Relaxed structures from a DFT study of Be on Ga's site in ZnInGaO4 (R3m)

They can include metastable forms and reference structures, such as a clean host or a free molecule. Learned potentials proposed many of the starting structures, and made any amorphous part.

A periodic cell (BeGa8In9O36Zn9, charge -1), relaxed in DD-RSH-CAM:
63
Lattice="-4.966 -8.6013 0 4.966 -8.6013 0 -1.6553 -4.7785 8.5883" pbc="T T T"
Zn -0.008 -17.208 0.028
Zn -1.647 -14.331 0.018
Zn 1.642 -14.31 0.022
Zn 0.01 -11.484 0.004
Zn 3.276 -11.484 0.01
Zn -1.668 -8.606 0.001
Zn 1.645 -8.627 0.028
Zn -0.026 -5.731 0.016
Zn 1.646 -2.87 0.014
O 0.002 -15.296 0.594
O -1.658 -12.416 0.583
O -3.313 -9.563 0.568
O -0.026 -9.574 0.586
O 3.309 -9.576 0.593
O -1.685 -6.704 0.582
O 1.652 -6.697 0.568
O -0.016 -3.807 0.581
O -0.006 -17.209 2.506
O -1.653 -14.336 2.527
O 1.649 -14.15 2.514
Ga -1.586 -12.417 2.533
O 0.152 -11.567 2.509
O 3.145 -11.569 2.524
O -3.311 -11.476 2.521
Ga 0.017 -9.636 2.534
O -1.66 -8.608 2.539
O 1.648 -8.619 2.514
Ga 1.643 -6.692 2.524
Ga -1.703 -6.637 2.528
O -0.015 -5.736 2.474
Ga -0.078 -3.822 2.529
Ga 0.038 -15.249 2.552
Ga -3.32 -9.561 2.554
Ga 3.285 -9.629 2.553
Be 1.647 -12.433 2.935
O -1.653 -18.174 4.495
O -3.343 -15.289 4.456
O 0.014 -15.303 4.494
O -4.986 -12.448 4.46
O -1.637 -12.417 4.482
O 1.639 -12.43 4.541
O -3.331 -9.554 4.508
O -0.007 -9.59 4.482
O -1.658 -6.672 4.459
In -1.664 -14.341 5.51
In 1.652 -14.334 5.549
In -3.321 -11.476 5.511
In 3.301 -11.481 5.539
In -1.659 -8.604 5.511
In 1.643 -8.608 5.52
In -0.011 -5.739 5.549
In -0.005 -11.475 5.589
In -0.007 -17.212 5.717
O -1.731 -16.212 6.544
O -3.315 -13.383 6.58
O -0.024 -13.392 6.617
O -4.977 -10.598 6.56
O -1.666 -10.517 6.606
O 1.646 -10.505 6.615
O -0.011 -7.656 6.584
O -3.25 -7.613 6.558
O -1.656 -4.785 6.615
O -0.013 -17.201 8.571
